Mn2InSbO6 (R3)

Mn2InSbO6 was built from Mg2InSbO6 (R3; itself a constructed crystal) by replacing Mg by Mn.

How was it computed?
Structure relaxed by r2SCAN in our DFT code. Also run on that structure: the hybrid HSE06 (our DFT code).

Computing times, on virtual CPUs of a shared AMD EPYC server
Method | k-points | One run
r2SCAN (our DFT code) | 8×8×8 | 2.3 min on 2 CPUs
r2SCAN (VASP) | 8×8×8 | not given
TASK (VASP) | 8×8×8 | not given
HSE06 (our DFT code) | 4×4×4 | 1.7 min on 2 CPUs
HSE06 (VASP) | 4×4×4 | not given
PBEsol+DMFT (w2dynamics) | 8×8×8 | not given
One run is the wall time to compute the 10-atom cell from scratch, at fixed geometry with those k-points, plus any analysis of its bands, orbitals and charges, which differs between methods. DMFT's k-points and times are for primitive cells, which can have fewer atoms, and one run covers its bands and all the iterations of its loop.

Spin-orbit coupling is left out of the properties listed below, though the crystal holds Sb. The formation energy's elemental references include antiferromagnetic fcc Mn. Bulk Mn2InSbO6 was computed with parallel spins. At its relaxed geometry under PBEsol, the lower of two antiparallel starts ends about 75 meV per magnetic atom lower, so the moment, gap and stability given are not the ground state's.

Where are the atoms?
The crystal is trigonal (R3). Its primitive cell in extended XYZ format, in Å:
10
Lattice="2.6974 1.5573 4.7084 -2.6974 1.5573 4.7084 0 -3.1147 4.7084" pbc="T T T"
O -1.552 -0.057 5.51
O 0.727 1.373 5.51
O 0.825 -1.316 5.51
O -0.985 1.737 7.944
O 1.997 -0.016 7.944
O -1.012 -1.722 7.944
Mn 0 0 0.158
Mn 0 0 7.282
In 0 0 11.189
Sb 0 0 4.219

What is known of its stability?
At 0 K, the machine-learned potential PET-OMat-S finds no imaginary vibration in a supercell of 80 atoms.

What does the calculation predict?
Method | Band gap (eV) | Formation energy (eV/atom) | Spin moment per atom (μB) | Volume per atom (Å³)
r2SCAN | 0.12 | −1.800 | 1.00 | 11.87
HSE06 | 1.50 | n/a | 1.00 | n/a

The r2SCAN gap is so narrow that the bands may be crossed or inverted. Dynamical mean-field theory (PBEsol+DMFT in w2dynamics; U = 6.8 eV and J = 0.76 eV on Mn d; a static U of 8 eV on O p and 2 eV on Sb p) describes the paramagnet at 600 K. Such results depend on U and J, and a gap is typically 0.6 eV off. The paramagnet is an insulator, whose gap is set by a wide band with few states. It has a gap of about 2.1 eV and unscreened d moments of up to 4.9 μB.

What has been measured?
The measured lattice constant a is 5.38 Å (Arévalo-López et al., 2018), while r2SCAN gives 5.395 Å. The measured lattice constant c is 14.21 Å (Arévalo-López et al., 2018), while r2SCAN gives 14.125 Å. The measured ordered moment of Mn is 3.2 μB at 2 K (Arévalo-López et al., 2018; it includes the orbital moment), while r2SCAN gives 4.34 μB.